Relaxed structures: InBi

Films of InBi with (100) faces were cut to different thicknesses. Each has the bulk's composition, and bare surfaces. The in-plane lattice was held at the bulk's, and all atoms relaxed.

The (100) surface of InBi (P4/nmm), 7.3 Å film, relaxed in PBEsol (VASP):
6
Lattice="4.8844 0 0 0 4.9104 0 0 0 17.8844" pbc="T T F"
In 2.442 4.908 6.521
Bi 0 2.775 6.682
In 0 0.066 8.942
Bi 2.442 2.28 8.942
Bi 0 2.775 11.203
In 2.442 4.908 11.363

The (100) surface of InBi (P4/nmm), 9.8 Å film, relaxed in PBEsol (VASP):
8
Lattice="4.8844 0 0 0 4.9104 0 0 0 20.3267" pbc="T T F"
In 2.442 4.796 6.58
Bi 0 2.929 6.69
Bi 2.442 2.042 8.817
In 0 0.036 9.041
In 2.442 4.875 11.286
Bi 0 2.868 11.509
Bi 2.442 1.981 13.637
In 0 0.115 13.746

The (100) surface of InBi (P4/nmm), 12.2 Å film, relaxed in PBEsol (VASP):
10
Lattice="4.8844 0 0 0 4.9104 0 0 0 22.7689" pbc="T T F"
Bi 0 3.006 6.611
In 2.442 4.799 6.608
Bi 2.442 2.021 8.87
In 0 0.033 9.006
In 2.442 0.009 11.384
Bi 0 2.893 11.384
In 0 0.033 13.763
Bi 2.442 2.021 13.899
Bi 0 3.006 16.158
In 2.442 4.799 16.161

The (100) surface of InBi (P4/nmm), 14.7 Å film, relaxed in PBEsol (VASP):
12
Lattice="4.8844 0 0 0 4.9104 0 0 0 25.2111" pbc="T T F"
Bi 0 2.937 6.623
In 2.442 4.748 6.599
Bi 2.442 1.966 8.818
In 0 4.881 9
In 2.442 0.004 11.354
Bi 0 2.933 11.443
Bi 2.442 1.978 13.768
In 0 4.907 13.858
In 2.442 0.029 16.211
Bi 0 2.944 16.394
In 0 0.163 18.612
Bi 2.442 1.973 18.588
